Triclinic Cu4SnGeS6 from first principles

This crystal was built from Cu2SnS3 (Cc) by making a 1 + 1 superlattice of Sn and Ge (001) planes.

PBEsol: plane-wave DFT (VASP), gave the structure
HSE06: hybrid DFT (VASP), at the PBEsol geometry
PET-OMat-S+D3(BJ): machine-learned potential, relaxed for itself
HSEsol: hybrid DFT (VASP), at the PBEsol geometry

Computing times, on virtual CPUs of a shared AMD EPYC server
Method | k-points | One run
PBEsol (VASP) | 5×5×5 | not given
r2SCAN (GPAW) | 5×5×5 | 8.2 min on 8 CPUs
HSEsol (VASP) | 3×3×3 | not given
HSE06 (VASP) | 3×3×3 | not given
PET-OMat-S+D3(BJ) | n/a | under 1 s on 1 CPU
One run is the wall time to compute the 12-atom cell from scratch, at fixed geometry with those k-points, plus any analysis of its bands, orbitals and charges, which differs between methods.

The formation energy's elemental references include the S8 molecule. HSEsol is HSE06's screened hybrid on PBEsol in place of PBE.

The crystal is triclinic (P1). Its primitive cell in POSCAR format:
Cu4SnGeS6
1.0
6.4996 -0.0075 -0.0029
-3.254 5.6308 -0.0044
1.0957 1.8967 6.1492
S Cu Ge Sn
6 4 1 1
Direct
0.4505 0.2865 0.9005
0.2739 0.4608 0.3743
0.6316 0.1092 0.3749
0.1247 0.6274 0.88
0.7959 0.9653 0.883
0.9938 0.822 0.3759
0.0755 0.91 0.0091
0.9121 0.0765 0.5142
0.2556 0.7507 0.5134
0.7533 0.2526 0.0079
0.4215 0.6054 0.9936
0.6061 0.4281 0.4919

Cu has 4 S at 2.25 to 2.30 Å; Sn has 4 S at 2.39 to 2.52 Å; Ge has 4 S at 2.24 to 2.35 Å.

At 0 K, PET-OMat-S+D3(BJ) finds no imaginary vibration at the zone centre.

Band gap (eV): HSE06 gives 0.88, HSEsol gives 0.80
Formation energy (eV/atom): PBEsol gives −0.363, PET-OMat-S+D3(BJ) gives −0.391
Volume per atom (Å³): PBEsol gives 18.75, PET-OMat-S+D3(BJ) gives 18.79
Bulk modulus (GPa): PET-OMat-S+D3(BJ) gives 78